Crystal record: Ba2RuMnBi4 (I-4m2)

The starting structure is that of BaMnBi2 (I4/mmm), with 1/2 of the Mn replaced by Ru in one ordered arrangement.

Method
The geometry is from PBE (VASP, 500 eV cutoff) under symmetry constraints. Values from the machine-learned potential MACE-MPA-0 follow a separate relaxation.

Computing times, on virtual CPUs of a shared server
Method | k-points | One run
PBE (VASP) | 8×8×8 | 3.3 min on 12 CPUs
r2SCAN (VASP) | 8×8×8 | 9.9 min on 6 CPUs
MACE-MPA-0 | n/a | under 1 s on 1 CPU
One run is the wall time to compute the 8-atom cell from scratch, at fixed geometry with those k-points, plus any analysis of its bands, orbitals and charges, which differs between methods.

The density of states is a broadened average over interpolated bands, and can be 20% or more from the value at the Fermi level itself. The properties listed below are for a state without spin. A further run found that under PBE a magnetic state lies lower, so the missing moment comes from the set-up and isn't that functional's prediction. The formation energy's elemental references include antiferromagnetic fcc Mn. The k-mesh alone can make changes of about 3% in the density of states, so its trend here is hardly resolved.

Structure
The crystal is tetragonal (I-4m2). Its primitive cell in fractional coordinates:
a, b, c = 4.604, 4.604, 12.218 Å; α, β, γ = 100.86°, 79.14°, 90°
Mn 0.75 0.75 0.5
Ru 0.25 0.25 0.5
Ba 0.8756 0.1244 0.2487
Ba 0.1244 0.8756 0.7513
Bi 0.0003 0.4997 0.9994
Bi 0.4997 0.0003 0.0006
Bi 0.6907 0.3093 0.6185
Bi 0.3093 0.6907 0.3815

Stability
At 0 K, MACE-MPA-0 finds a vibration that is very soft or unstable.

Properties
Property | PBE | MACE-MPA-0
Formation energy (eV/atom) | −0.156 | −0.274
Volume per atom (Å³) | 31.21 | 31.82
Density of states at E_F (states/eV per atom) | 1.12 | n/a

It has no band gap in PBE.